Relaxed structures: TiWVC2

Biaxial strain was applied to TiWVC2 in the (0001) plane. Positive strain is tensile. The atoms and the rest of the lattice relaxed, so that the only stress is the imposed one.

TiWVC2 (R3m), +1.2% biaxial strain in the (0001) plane, relaxed in r2SCAN (VASP):
{"group": "R3m", "cell": {"a": 3.047, "c": 21.111}, "sites": [["C", "3a", 0, 0, 0.3903], ["C", "3a", 0, 0, 0.6102], ["Ti", "3a", 0, 0, 0.2224], ["V", "3a", 0, 0, 0.0003], ["W", "3a", 0, 0, 0.7768]]}

TiWVC2 (R3m), +1.2% biaxial strain in the (0001) plane, relaxed in PBEsol (VASP):
{"group": "R3m", "cell": {"a": 3.026, "c": 20.972}, "sites": [["C", "3a", 0, 0, 0.39], ["C", "3a", 0, 0, 0.6102], ["Ti", "3a", 0, 0, 0.2227], ["V", "3a", 0, 0, 0.0002], ["W", "3a", 0, 0, 0.7769]]}

TiWVC2 (R3m), +2.4% biaxial strain in the (0001) plane, relaxed in r2SCAN (VASP):
{"group": "R3m", "cell": {"a": 3.083, "c": 20.952}, "sites": [["C", "3a", 0, 0, 0.39], ["C", "3a", 0, 0, 0.6093], ["Ti", "3a", 0, 0, 0.7773], ["V", "3a", 0, 0, 0.9995], ["W", "3a", 0, 0, 0.2238]]}

TiWVC2 (R3m), +2.4% biaxial strain in the (0001) plane, relaxed in PBEsol (VASP):
{"group": "R3m", "cell": {"a": 3.062, "c": 20.802}, "sites": [["C", "3a", 0, 0, 0.3903], ["C", "3a", 0, 0, 0.6101], ["Ti", "3a", 0, 0, 0.223], ["V", "3a", 0, 0, 0.0004], ["W", "3a", 0, 0, 0.7762]]}

TiWVC2 (R3m), +3.6% biaxial strain in the (0001) plane, relaxed in r2SCAN (VASP):
{"group": "R3m", "cell": {"a": 3.119, "c": 20.805}, "sites": [["C", "3a", 0, 0, 0.391], ["C", "3a", 0, 0, 0.6098], ["Ti", "3a", 0, 0, 0.2231], ["V", "3a", 0, 0, 0.0006], ["W", "3a", 0, 0, 0.7755]]}

TiWVC2 (R3m), +3.6% biaxial strain in the (0001) plane, relaxed in PBEsol (VASP):
{"group": "R3m", "cell": {"a": 3.097, "c": 20.648}, "sites": [["C", "3a", 0, 0, 0.3901], ["C", "3a", 0, 0, 0.6094], ["Ti", "3a", 0, 0, 0.7766], ["V", "3a", 0, 0, 0.9995], ["W", "3a", 0, 0, 0.2244]]}

TiWVC2 (R3m), +3.6% biaxial strain in the (0001) plane, other dimensions held, relaxed in r2SCAN (VASP):
{"group": "R3m", "cell": {"a": 3.119, "c": 21.274}, "sites": [["C", "3a", 0, 0, 0.3909], ["C", "3a", 0, 0, 0.6101], ["Ti", "3a", 0, 0, 0.2234], ["V", "3a", 0, 0, 0.0005], ["W", "3a", 0, 0, 0.775]]}

TiWVC2 (R3m), +3.6% biaxial strain in the (0001) plane, other dimensions held, relaxed in PBEsol (VASP):
{"group": "R3m", "cell": {"a": 3.097, "c": 21.147}, "sites": [["C", "3a", 0, 0, 0.3898], ["C", "3a", 0, 0, 0.6095], ["Ti", "3a", 0, 0, 0.7762], ["V", "3a", 0, 0, 0.9996], ["W", "3a", 0, 0, 0.225]]}
